Tetragonal La3YIn4 from first principles

The starting structure is a calculated one from the Alexandria database (agm005927746).

Structure relaxed by r2SCAN in the program VASP. Also run on that structure: the hybrid HSE06 (VASP). Relaxed separately: PBEsol (VASP) and the machine-learned potential MACE-MPA-0.

Computing times, on virtual CPUs of a shared AMD EPYC server
Method | k-points | One run
r2SCAN (VASP) | 10×10×2 | not given
r2SCAN (GPAW) | 10×10×2 | 51 min on 8 CPUs
PBEsol (VASP) | 10×10×2 | not given
OFR2 (VASP) | 10×10×2 | not given
revTPSS (VASP) | 10×10×2 | not given
HSE06 (VASP) | 8×8×2 | not given
MACE-MPA-0 | n/a | under 1 s on 1 CPU
One run is the wall time to compute the 8-atom cell from scratch, at fixed geometry with those k-points, plus any analysis of its bands, orbitals and charges, which differs between methods. HSE06 (VASP) takes its exact exchange from every second k-point along each axis.

HSE06 tends to make a metal's bands too wide and its moments too large, so a GGA is often nearer to measurement. The density of states is a broadened average over interpolated bands, and can be 20% or more from the value at the Fermi level itself.

data_La3YIn4
_symmetry_space_group_name_H-M 'P4/mmm'
_symmetry_Int_Tables_number 123
_cell_length_a 3.882
_cell_length_b 3.882
_cell_length_c 15.823
_cell_angle_alpha 90
_cell_angle_beta 90
_cell_angle_gamma 90
loop_
_atom_site_label
_atom_site_fract_x
_atom_site_fract_y
_atom_site_fract_z
Y1 0 0 0.5
In1 0.5 0.5 0.1294
In2 0.5 0.5 0.39
La1 0 0 0
La2 0 0 0.2584

Property | Method and value
Formation energy (eV/atom) | r2SCAN gives −0.649, PBEsol gives −0.541, MACE-MPA-0 gives −0.526
Volume per atom (Å³) | r2SCAN gives 29.80, PBEsol gives 28.45, MACE-MPA-0 gives 29.93
Bulk modulus (GPa) | MACE-MPA-0 gives 49
Density of states at E_F (states/eV per atom) | r2SCAN gives 0.47, HSE06 gives 0.32, PBEsol gives 0.56

It has no band gap in r2SCAN. It has none in HSE06 either.

At 0 K, MACE-MPA-0 finds no imaginary vibration in a supercell of 32 atoms.